Relaxed structures: Ta2W2CN3

In Ta2W2CN3, every W atom was replaced by Ti, V or Mo. Each began in the structure of Ta2W2CN3, and the atoms and the lattice relaxed within its symmetry.

Ta2W2CN3 (Pm), relaxed in r2SCAN:
{"group": "Pm", "cell": {"a": 5.71, "b": 2.918, "c": 5.807, "beta": 119.33}, "sites": [["C", "1b", 0.0883, 0.5, 0.166], ["N", "1a", 0.3358, 0, 0.6682], ["N", "1a", 0.8284, 0, 0.6627], ["N", "1b", 0.5823, 0.5, 0.1703], ["Ta", "1a", 0.7498, 0, 0.9964], ["Ta", "1b", 0.0017, 0.5, 0.5021], ["W", "1a", 0.2507, 0, 0.0051], ["W", "1b", 0.4964, 0.5, 0.4959]]}

Ta2W2CN3 (Pm), relaxed in PBEsol:
{"group": "Pm", "cell": {"a": 5.685, "b": 2.905, "c": 5.782, "beta": 119.35}, "sites": [["C", "1b", 0.0884, 0.5, 0.1661], ["N", "1a", 0.3355, 0, 0.6674], ["N", "1a", 0.8288, 0, 0.6634], ["N", "1b", 0.5822, 0.5, 0.1701], ["Ta", "1a", 0.7493, 0, 0.9966], ["Ta", "1b", 0.0015, 0.5, 0.5022], ["W", "1a", 0.2506, 0, 0.0043], ["W", "1b", 0.497, 0.5, 0.4964]]}

Ta2Ti2CN3 (Pm), spin-polarized, relaxed in PBEsol:
{"group": "Pm", "cell": {"a": 5.54, "b": 2.933, "c": 5.764, "beta": 118.47}, "sites": [["C", "1b", 0.0848, 0.5, 0.1636], ["N", "1a", 0.3317, 0, 0.6672], ["N", "1a", 0.8307, 0, 0.6629], ["N", "1b", 0.585, 0.5, 0.1718], ["Ta", "1a", 0.7502, 0, 0.9975], ["Ta", "1b", 0.0001, 0.5, 0.4989], ["Ti", "1a", 0.2513, 0, 0.0051], ["Ti", "1b", 0.4996, 0.5, 0.4995]]}

Ta2V2CN3 (Pm), relaxed in PBEsol:
{"group": "Pm", "cell": {"a": 5.495, "b": 2.866, "c": 5.644, "beta": 118.93}, "sites": [["C", "1b", 0.096, 0.5, 0.1661], ["N", "1a", 0.3349, 0, 0.6652], ["N", "1a", 0.8257, 0, 0.6616], ["N", "1b", 0.5756, 0.5, 0.1705], ["Ta", "1a", 0.7472, 0, 0.9928], ["Ta", "1b", 0.0029, 0.5, 0.5058], ["V", "1a", 0.2553, 0, 0.0113], ["V", "1b", 0.4956, 0.5, 0.4934]]}

Ta2Mo2CN3 (Pm), relaxed in PBEsol:
{"group": "Pm", "cell": {"a": 5.657, "b": 2.906, "c": 5.771, "beta": 119.24}, "sites": [["C", "1b", 0.0877, 0.5, 0.1661], ["Mo", "1a", 0.2516, 0, 0.0056], ["Mo", "1b", 0.4962, 0.5, 0.4954], ["N", "1a", 0.3337, 0, 0.6669], ["N", "1a", 0.8303, 0, 0.6645], ["N", "1b", 0.5847, 0.5, 0.1699], ["Ta", "1a", 0.7477, 0, 0.9946], ["Ta", "1b", 0.0014, 0.5, 0.5036]]}

Ta2Ti2CN3 (Pm), held on the lattice of Ta2W2CN3, spin-polarized, relaxed in r2SCAN:
{"group": "Pm", "cell": {"a": 5.71, "b": 2.918, "c": 5.807, "beta": 119.33}, "sites": [["C", "1b", 0.0813, 0.5, 0.1641], ["N", "1a", 0.332, 0, 0.6687], ["N", "1a", 0.8314, 0, 0.6635], ["N", "1b", 0.5874, 0.5, 0.1699], ["Ta", "1a", 0.7511, 0, 0.9987], ["Ta", "1b", 0.0003, 0.5, 0.4994], ["Ti", "1a", 0.2516, 0, 0.0056], ["Ti", "1b", 0.4982, 0.5, 0.4969]]}

Ta2Ti2CN3 (Pm), held on the lattice of Ta2W2CN3, spin-polarized, relaxed in PBEsol:
{"group": "Pm", "cell": {"a": 5.685, "b": 2.905, "c": 5.782, "beta": 119.35}, "sites": [["C", "1b", 0.0844, 0.5, 0.1644], ["N", "1a", 0.3312, 0, 0.6678], ["N", "1a", 0.8311, 0, 0.663], ["N", "1b", 0.5859, 0.5, 0.171], ["Ta", "1a", 0.7497, 0, 0.9964], ["Ta", "1b", 0.0001, 0.5, 0.4992], ["Ti", "1a", 0.2518, 0, 0.0065], ["Ti", "1b", 0.4991, 0.5, 0.4984]]}
